Mg4NbBiN6 (Cm)

This crystal was derived from Mg2SbN3 (Cmc21) by replacing 50% of the Sb by Bi in an ordered pattern, then replacing Sb by Nb.

How was it computed?
Our DFT code relaxed the cell in r2SCAN, with our DFT code's soft PAW datasets, plane waves to 500 eV, Gaussian smearing of 0.02 eV. That geometry also served for the hybrid HSE06 (our DFT code). A copy was also relaxed with PBEsol (our DFT code).

Computing times, on virtual CPUs of a shared AMD EPYC server
Method | k-points | One run
r2SCAN (our DFT code) | 5×5×5 | 82 s on 1 CPU
PBEsol (our DFT code) | 5×5×5 | 41 s on 1 CPU
LAK (VASP) | 5×5×5 | not given
TASK (VASP) | 5×5×5 | not given
HSE06 (our DFT code) | 3×3×3 | 66 s on 1 CPU
B3LYP (VASP) | 3×3×3 | not given
One run is the wall time to compute the 12-atom cell from scratch, at fixed geometry with those k-points, plus any analysis of its bands, orbitals and charges, which differs between methods.

Spin-orbit coupling is left out of the properties listed below, though the crystal holds Bi.

Where are the atoms?
Monoclinic, Cm (No. 8), with a = 5.962 Å, b = 10.252 Å, c = 5.424 Å, β = 90.3°
N 2a (0.351, 0, 0.109), 2a (0.669, 0, 0.633), 4b (0.166, 0.1703, 0.616), 4b (0.326, 0.3464, 0.111)
Mg 4b (0.162, 0.1730, 0.003), 4b (0.337, 0.3328, 0.497)
Bi 2a (0.323, 0, 0.507)
Nb 2a (0.675, 0, 0.003)

What is known of its stability?
At 0 K, r2SCAN finds no imaginary vibration at the zone centre.

What does the calculation predict?
Property | r2SCAN | HSE06 | PBEsol
Band gap (eV) | 1.75 | 2.56 | 1.32
Formation energy (eV/atom) | −0.683 | n/a | −0.578
Volume per atom (Å³) | 13.81 | n/a | 13.79
Mean static permittivity | 10.6 | n/a | 11.5
Bulk modulus (GPa) | n/a | n/a | 117
Harmonic-mean electron mass (m_e) | 0.516 | n/a | 0.460

In r2SCAN the gap is indirect; the valence edge is mainly N p; the conduction edge is mainly N p and N s. In VASP, PBEsol gives a formation energy of −0.625 eV/atom (while in our DFT code it gives −0.578 eV/atom). TASK in the program VASP disagrees on the harmonic-mean electron mass, giving 0.707 m_e.